Relaxed structures: CuGe2SnO5

In CuGe2SnO5, every Sn atom was replaced by Ti or Zr. Each began in the structure of CuGe2SnO5, and the atoms and the lattice relaxed within its symmetry.

CuGe2TiO5 (P3m1), held on the lattice of CuGe2SnO5, relaxed in rev-vdW-DF2 (VASP):
{"group": "P3m1", "cell": {"a": 3.173, "c": 15.234}, "sites": [["Cu", "1a", 0, 0, 0.5984], ["Ge", "1b", "1/3", "2/3", 0.8365], ["Ge", "1c", "2/3", "1/3", 0.0973], ["O", "1a", 0, 0, 0.0363], ["O", "1b", "1/3", "2/3", 0.2941], ["O", "1b", "1/3", "2/3", 0.5961], ["O", "1c", "2/3", "1/3", 0.4111], ["O", "1c", "2/3", "1/3", 0.7759], ["Ti", "1a", 0, 0, 0.3544]]}
